Relaxed structures: Na3Fe3Se6HO23

A second H atom was put on O sites at different distances from the first, in H-doped NaFeSe2O8. All runs used one cell of 36 atoms, in which the atoms and the lattice relaxed.

Na3Fe3Se6HO23 (P1), spin-polarized, relaxed in PBEsol:
36
Lattice="-8.2026 -0.0266 -0.0949 3.8686 -2.8104 7.3726 -0.2064 5.5514 7.2901" pbc="T T T"
Na -8.126 0.01 -0.013
O -2.264 -0.031 0.481
Se -3.001 0.161 1.906
O 0.068 1.401 2.204
O -2.084 -0.047 3.269
Fe -0.124 -0.032 3.648
O -6.368 -0.041 3.773
O -2.244 2.808 3.933
O -4.317 1.264 4.907
O -4.43 -1.448 5.067
O -0.357 -1.433 5.09
Se -5.355 -0.044 5.096
O -0.37 1.307 5.185
Se -1.365 2.65 5.339
O -0.359 4.031 5.384
O 2.139 0.127 6.65
O -2.17 2.591 6.738
Na -4.396 2.053 7.173
Na -0.256 0.016 7.262
O -2.64 0.01 7.904
O -6.43 2.842 7.913
O -0.001 -1.227 9.335
H -4.284 4.65 9.335
Se -3.295 -0.066 9.388
Se 0.927 2.806 9.389
O -0.08 4.148 9.448
O -0.033 1.431 9.458
O -4.282 1.304 9.579
O -2.24 -0.073 10.675
O 1.897 2.848 10.756
Fe -0.308 0.047 10.945
Fe -4.506 2.427 11.213
O -2.59 2.703 11.243
O -0.545 1.381 12.406
Se -1.519 2.746 12.54
O -2.214 2.776 14.004

Na3Fe3Se6H2O22 (P1), close pair, spin-polarized, relaxed in PBEsol:
36
Lattice="-8.3245 -0.0408 -0.2034 4.0181 -2.715 7.412 -0.1036 5.5063 7.3255" pbc="T T T"
Na -0.074 -0.007 0.066
O -2.406 -0.039 0.482
Se -3.002 0.096 2.009
O -4.027 1.493 1.985
O 0.1 1.391 2.301
H -1.446 0.012 3.464
O -6.329 -0.011 3.73
Fe 0.063 0.004 3.738
O -2.243 2.663 3.866
O -4.281 1.256 4.884
O -4.464 -1.442 5.055
O -0.32 -1.379 5.091
Se -5.354 -0.02 5.079
O -0.317 1.286 5.206
Se -1.35 2.622 5.272
O 2.231 0.194 6.721
O -2.154 2.624 6.671
Na -4.385 2.236 7.094
Na -0.134 -0.089 7.291
O -2.524 -0.026 7.88
O -6.4 2.961 7.872
Se -3.199 -0.008 9.353
O 0.149 1.458 9.428
H -4.254 4.536 9.355
O -4.175 1.384 9.463
Se 1.087 2.847 9.452
O 0.046 4.173 9.574
O -2.167 0.06 10.659
O 2.051 2.828 10.824
Fe -0.197 0.053 10.862
Fe -4.414 2.507 11.081
O -2.478 2.899 11.114
O -0.486 1.424 12.314
Se -1.455 2.786 12.455
O 3.694 1.268 12.691
O -2.227 2.773 13.874

NaFeSe2O8 (C2/m), spin-polarized, relaxed in PBEsol:
{"group": "C2/m", "cell": {"a": 8.3, "b": 5.465, "c": 7.211, "beta": 91.32}, "sites": [["Fe", "2c", 0, 0, 0.5], ["Na", "2a", 0, 0, 0], ["O", "4i", 0.221, 0.5, 0.076], ["O", "4i", 0.2332, 0, 0.5403], ["O", "8j", 0.0211, 0.2521, 0.2958], ["Se", "4i", 0.1395, 0.5, 0.2774]]}
